Hexagonal ReMoO6 from first principles

ReMoO6 was derived from WMoO6 (Cmmm; itself made from WO3 by substitution) by replacing W by Re, then rearranging the Mo and Re atoms into a pattern of space group P6/mmm.

Method
Structure relaxed by PBE in a DFT program. Relaxed separately: the machine-learned potential PET-OMat-S and r2SCAN.

Computing times, on virtual CPUs of a shared Intel Xeon (Granite Rapids) server
Method | k-points | One run
PBE | 5×5×5 | 2 min on 1 CPU
r2SCAN | 5×5×5 | 82 s on 1 CPU
PET-OMat-S | n/a | under 1 s on 1 CPU
One run is the wall time to compute the 24-atom cell from scratch, at fixed geometry with those k-points, plus any analysis of its bands, orbitals and charges, which differs between methods.

A machine-learned potential finds that this structure, once disturbed, distorts and gains at least 9 meV per atom. The density of states is a broadened average over interpolated bands, and can be 20% or more from the value at the Fermi level itself. The orbitals' densities at the program's own Fermi level add up to more than the PBE density of states. Two such values in three are over 10% too low, and some by half. A review of the runs doubts the density of states, as the average over energy may be centred away from the program's own Fermi level.

Structure
data_ReMoO6
_symmetry_space_group_name_H-M 'P6/mmm'
_symmetry_Int_Tables_number 191
_cell_length_a 7.392
_cell_length_b 7.392
_cell_length_c 7.597
_cell_angle_alpha 90
_cell_angle_beta 90
_cell_angle_gamma 120
loop_
_atom_site_label
_atom_site_fract_x
_atom_site_fract_y
_atom_site_fract_z
O1 0.2147 0.4295 0
O2 0 0.5 0.2549
O3 0.2146 0.4292 0.5
Mo1 0 0.5 0
Re1 0 0.5 0.5

Stability
At 0 K, PET-OMat-S finds it unstable, with imaginary vibration at the zone centre (down to 137i cm⁻¹). In PBE another ordering, of space group Cmmm, lies 9 meV/atom lower.

Properties
Formation energy (eV/atom): PBE gives −1.749, r2SCAN gives −1.848
Volume per atom (Å³): PBE gives 14.98, PET-OMat-S gives 15.10, r2SCAN gives 14.64
Bulk modulus (GPa): PET-OMat-S gives 166
Density of states within 0.4 eV of E_F (states/eV per atom): PBE gives 0.24, r2SCAN gives 0.23

It has no band gap in PBE, and the states at the Fermi level are mainly Re d and O p.